Crystal record: BaSrAgP (F-43m)

This crystal was modelled from BaSrAgBi (F-43m) by replacing Bi by P.

Method
We optimised the atoms and lattice with plane-wave HSE06 in VASP, keeping the symmetry. We then ran RPA@r2SCAN (VASP) on the result. For comparison we relaxed it with r2SCAN (VASP).

Computing times, on virtual CPUs of a shared Intel Xeon server
Method | k-points | One run
HSE06 (VASP) | 3×3×3 | 3.7 min on 1 CPU
r2SCAN (VASP) | 6×6×6 | 1.6 min on 1 CPU
HLE17 (VASP) | 6×6×6 | 2.2 min on 1 CPU
RPA@r2SCAN (VASP) | n/a | 85 min on 8 CPUs
HSE06+BSE (VASP) | 7×7×7 | 22 min on 16 CPUs
One run is the wall time to compute the 4-atom cell from scratch, at fixed geometry with those k-points, plus any analysis of its bands, orbitals and charges, which differs between methods. Semilocal runs correct the energies, forces and stresses of HSE06 (VASP) for a coarse k-mesh, and a single run's time leaves them out. The time of a method with +BSE in its name includes its semilocal bands and screening, but not the run whose gap it borrows. The RPA's time for a cell covers about twenty starts of its program, on the primitive cell and several k-meshes, which count as one run.

The formation energy's elemental references include orthorhombic P. The RPA's numerical error is about 5 meV per atom in a crystal with a clear gap and 15 in one without, or at times three times that, so it doesn't resolve smaller differences. Optical values are for the mean permittivity over polarisations, from direct transitions, broadened by 0.1 eV or more, and lack excitons, local fields and phonons. They have a k-mesh of their own (12×12×12), which can leave them a few per cent off. For HSE06 they come from its own bands, often on a coarser mesh. The onset of absorption is not the band gap. In tests on known crystals, it was typically 23% too low in PBEsol and 8% too low in r2SCAN, but 9% too high with the hybrid HSE06. The HSE06 k-mesh is coarse, which can put its gap about 0.05 eV off.

Structure
The crystal is cubic (F-43m). Its primitive cell in extended XYZ format, in Å:
4
Lattice="-2.7475 4.7588 0 -5.495 0 0 -2.7475 1.5863 4.4866" pbc="T T T"
Sr -5.495 3.173 2.243
Ag -8.242 4.759 3.365
Ba 0 0 0
P -2.747 1.586 1.122

Properties
Property | HSE06 | r2SCAN | RPA@r2SCAN
Band gap (eV) | 0.52 | 0.44 | n/a
Formation energy (eV/atom) | −0.668 | −0.745 | −0.736
Volume per atom (Å³) | 29.33 | 29.11 | n/a
Onset of strong absorption (10 per μm), in eV | 0.92 | 0.88 | n/a
Reflectance at 589 nm (%) | 36.9 | 27.9 | n/a
Refractive index at 589 nm | 2.02 | 2.57 | n/a

In HSE06 the gap is indirect. PBEsol in the program VASP disagrees on the refractive index at 589 nm, giving 3.60. Local-orbital AM05 in the program SIESTA disagrees on the band gap, giving 0.13 eV.

Stability
At 0 K, PBEsol in the program VASP finds no imaginary vibration at the zone centre.